Relaxed structures: NaSnP

In NaSnP, every Sn atom was replaced by Mg or Cd. Each began in the structure of NaSnP, and the atoms and the lattice relaxed within its symmetry.

NaSnP (P63mc), relaxed in LDA (GPAW):
{"group": "P6_3mc", "cell": {"a": 3.828, "c": 11.386}, "sites": [["Na", "2b", "1/3", "2/3", 0.2788], ["P", "2b", "1/3", "2/3", 0.6137], ["Sn", "2a", 0, 0, 0.4983]]}

NaSnP (P63mc), relaxed in PBE+D3(BJ) (VASP):
{"group": "P6_3mc", "cell": {"a": 3.871, "c": 11.391}, "sites": [["Na", "2b", "1/3", "2/3", 0.2788], ["P", "2b", "1/3", "2/3", 0.6146], ["Sn", "2a", 0, 0, 0.4975]]}

NaSnP (P63mc), relaxed in PBEsol (SIESTA):
{"group": "P6_3mc", "cell": {"a": 3.898, "c": 11.627}, "sites": [["Na", "2b", "1/3", "2/3", 0.2787], ["P", "2b", "1/3", "2/3", 0.6137], ["Sn", "2a", 0, 0, 0.4984]]}

NaMgP (P63mc), relaxed in LDA (GPAW):
{"group": "P6_3mc", "cell": {"a": 4.239, "c": 9.047}, "sites": [["Mg", "2a", 0, 0, 0.0412], ["Na", "2b", "1/3", "2/3", 0.2661], ["P", "2b", "1/3", "2/3", 0.5835]]}

NaMgP (P63mc), relaxed in PBE+D3(BJ) (VASP):
{"group": "P6_3mc", "cell": {"a": 4.258, "c": 9.027}, "sites": [["Mg", "2a", 0, 0, 0.0394], ["Na", "2b", "1/3", "2/3", 0.2668], ["P", "2b", "1/3", "2/3", 0.5846]]}

NaMgP (P63mc), relaxed in r2SCAN (VASP):
{"group": "P6_3mc", "cell": {"a": 4.284, "c": 9.347}, "sites": [["Mg", "2a", 0, 0, 0.0441], ["Na", "2b", "1/3", "2/3", 0.2661], ["P", "2b", "1/3", "2/3", 0.5805]]}

NaMgP (P63mc), relaxed in PBEsol (SIESTA):
{"group": "P6_3mc", "cell": {"a": 4.306, "c": 9.196}, "sites": [["Mg", "2a", 0, 0, 0.0388], ["Na", "2b", "1/3", "2/3", 0.2673], ["P", "2b", "1/3", "2/3", 0.5847]]}

NaCdP (P63mc), relaxed in LDA (GPAW):
{"group": "P6_3mc", "cell": {"a": 4.267, "c": 9.081}, "sites": [["Cd", "2a", 0, 0, 0.046], ["Na", "2b", "1/3", "2/3", 0.2672], ["P", "2b", "1/3", "2/3", 0.5776]]}

NaCdP (P63mc), relaxed in PBE+D3(BJ) (VASP):
{"group": "P6_3mc", "cell": {"a": 4.334, "c": 8.954}, "sites": [["Cd", "2a", 0, 0, 0.0396], ["Na", "2b", "1/3", "2/3", 0.2674], ["P", "2b", "1/3", "2/3", 0.5838]]}
